Crystal record: YRu3SnSi (P-6m2)

The starting structure is that of YRu3Si2 (P6/mmm), with 1/2 of the Si replaced by Sn in one ordered arrangement.

We optimised the atoms and lattice with plane-wave PBE in VASP, keeping the symmetry. We then ran r2SCAN (GPAW) on the result. For comparison we relaxed it with the machine-learned potential PET-OMat-S.

Computing times, on virtual CPUs of a shared server
Method | k-points | One run
PBE (VASP) | 7×7×9 | not given
r2SCAN (GPAW) | 7×7×9 | 2.9 min on 8 CPUs
PET-OMat-S | n/a | under 1 s on 1 CPU
One run is the wall time to compute the 6-atom cell from scratch, at fixed geometry with those k-points, plus any analysis of its bands, orbitals and charges, which differs between methods.

The density of states is a broadened average over interpolated bands, and can be 20% or more from the value at the Fermi level itself. The spins were started parallel, and another order may lie lower.

data_YRu3SnSi
_symmetry_space_group_name_H-M 'P-6m2'
_symmetry_Int_Tables_number 187
_cell_length_a 5.67
_cell_length_b 5.67
_cell_length_c 3.899
_cell_angle_alpha 90
_cell_angle_beta 90
_cell_angle_gamma 120
loop_
_atom_site_label
_atom_site_fract_x
_atom_site_fract_y
_atom_site_fract_z
Si1 0.6667 0.3333 0
Y1 0 0 0
Ru1 0.5098 0.0196 0.5
Sn1 0.3333 0.6667 0

Property | PBE | PET-OMat-S | r2SCAN
Formation energy (eV/atom) | −0.320 | −0.324 | n/a
Spin moment per atom (μB) | 0.09 | n/a | 0.21
Volume per atom (Å³) | 18.09 | 18.07 | n/a
Density of states at E_F (states/eV per atom) | 0.93 | n/a | 0.70
Highest phonon at Γ (cm⁻¹) | 376 | 380 | n/a

It has no band gap in PBE, and the states at the Fermi level are mainly Ru d.

At 0 K, PBE finds it unstable, with imaginary vibration at the zone centre (down to 97i cm⁻¹).